Relaxed structures: Ge7SSe5Te

In Ge7SSe5Te, every Ge atom was replaced by Sn or Pb. Each began in the structure of Ge7SSe5Te, and the atoms and the lattice relaxed within its symmetry.

Sn7SSe5Te (R3m), held on the lattice of Ge7SSe5Te, relaxed in r2SCAN (VASP):
{"group": "R3m", "cell": {"a": 3.938, "c": 74.544}, "sites": [["S", "3a", 0, 0, 0.5021], ["Se", "3a", 0, 0, 0.0702], ["Se", "3a", 0, 0, 0.214], ["Se", "3a", 0, 0, 0.3562], ["Se", "3a", 0, 0, 0.6422], ["Se", "3a", 0, 0, 0.9281], ["Sn", "3a", 0, 0, 0.1469], ["Sn", "3a", 0, 0, 0.2852], ["Sn", "3a", 0, 0, 0.4273], ["Sn", "3a", 0, 0, 0.5711], ["Sn", "3a", 0, 0, 0.7132], ["Sn", "3a", 0, 0, 0.8571], ["Sn", "3a", 0, 0, 0.9992], ["Te", "3a", 0, 0, 0.7872]]}
